Relaxed structures: K2Na2SSe

In K2Na2SSe, a fraction x of the S atoms was replaced by O. Every composition used one cell of 12 atoms with 2 of these sites, and the atoms and the lattice relaxed.

K2Na2SSe (P4mm), relaxed in LAK (VASP):
{"group": "P4mm", "cell": {"a": 4.625, "c": 7.563}, "sites": [["K", "1a", 0, 0, 0.9978], ["K", "1b", 0.5, 0.5, 0.289], ["Na", "2c", 0, 0.5, 0.6586], ["S", "1b", 0.5, 0.5, 0.8662], ["Se", "1a", 0, 0, 0.43]]}

K2Na2SSe (P4mm), relaxed in AM05 (SIESTA):
{"group": "P4mm", "cell": {"a": 4.672, "c": 7.623}, "sites": [["K", "1a", 0, 0, 0.2908], ["K", "1b", 0.5, 0.5, 0.9993], ["Na", "2c", 0, 0.5, 0.6567], ["S", "1a", 0, 0, 0.8686], ["Se", "1b", 0.5, 0.5, 0.428]]}

K4Na4SOSe2 (I4mm), unstable to distortion according to a learned potential, relaxed in PBEsol (our DFT code):
{"group": "I4mm", "cell": {"a": 6.381, "c": 14.86}, "sites": [["K", "2a", 0, 0, 0.1495], ["K", "2a", 0, 0, 0.6495], ["K", "4b", 0, 0.5, 0.499], ["Na", "8c", 0.233, 0.233, 0.3342], ["O", "2a", 0, 0, 0.403], ["S", "2a", 0, 0, 0.938], ["Se", "4b", 0, 0.5, 0.2127]]}

K4Na4SOSe2 (I4mm), unstable to distortion according to a learned potential, relaxed in r2SCAN (our DFT code):
{"group": "I4mm", "cell": {"a": 6.429, "c": 14.785}, "sites": [["K", "2a", 0, 0, 0.1506], ["K", "2a", 0, 0, 0.6469], ["K", "4b", 0, 0.5, 0.4977], ["Na", "8c", 0.2323, 0.2323, 0.3345], ["O", "2a", 0, 0, 0.4032], ["S", "2a", 0, 0, 0.9373], ["Se", "4b", 0, 0.5, 0.2144]]}

K4Na4SOSe2 (I4mm), unstable to distortion according to a learned potential, relaxed in LAK (VASP):
{"group": "I4mm", "cell": {"a": 6.424, "c": 14.634}, "sites": [["K", "2a", 0, 0, 0.1501], ["K", "2a", 0, 0, 0.6415], ["K", "4b", 0, 0.5, 0.4966], ["Na", "8c", 0.2322, 0.2322, 0.3354], ["O", "2a", 0, 0, 0.4064], ["S", "2a", 0, 0, 0.9368], ["Se", "4b", 0, 0.5, 0.2152]]}

K4Na4SOSe2 (I4mm), unstable to distortion according to a learned potential, relaxed in AM05 (SIESTA):
{"group": "I4mm", "cell": {"a": 6.449, "c": 14.977}, "sites": [["K", "2a", 0, 0, 0.1499], ["K", "2a", 0, 0, 0.6503], ["K", "4b", 0, 0.5, 0.4988], ["Na", "8c", 0.233, 0.233, 0.3338], ["O", "2a", 0, 0, 0.4036], ["S", "2a", 0, 0, 0.9379], ["Se", "4b", 0, 0.5, 0.2128]]}

K2Na2OSe (P4mm), relaxed in HSE06 (our DFT code):
{"group": "P4mm", "cell": {"a": 4.372, "c": 7.099}, "sites": [["K", "1a", 0, 0, 0.9899], ["K", "1b", 0.5, 0.5, 0.2595], ["Na", "2c", 0, 0.5, 0.6834], ["O", "1b", 0.5, 0.5, 0.8552], ["Se", "1a", 0, 0, 0.4287]]}

K2Na2OSe (P4mm), relaxed in PBEsol (our DFT code):
{"group": "P4mm", "cell": {"a": 4.343, "c": 7.072}, "sites": [["K", "1a", 0, 0, 0.2587], ["K", "1b", 0.5, 0.5, 0.9917], ["Na", "2c", 0, 0.5, 0.6831], ["O", "1a", 0, 0, 0.8568], ["Se", "1b", 0.5, 0.5, 0.4267]]}

K2Na2OSe (P4mm), relaxed in LAK (VASP):
{"group": "P4mm", "cell": {"a": 4.367, "c": 7.06}, "sites": [["K", "1a", 0, 0, 0.2591], ["K", "1b", 0.5, 0.5, 0.9881], ["Na", "2c", 0, 0.5, 0.6836], ["O", "1a", 0, 0, 0.8548], ["Se", "1b", 0.5, 0.5, 0.4311]]}

K2Na2OSe (P4mm), relaxed in TM (VASP):
{"group": "P4mm", "cell": {"a": 4.334, "c": 7.064}, "sites": [["K", "1a", 0, 0, 0.2597], ["K", "1b", 0.5, 0.5, 0.9892], ["Na", "2c", 0, 0.5, 0.6828], ["O", "1a", 0, 0, 0.8566], ["Se", "1b", 0.5, 0.5, 0.4291]]}
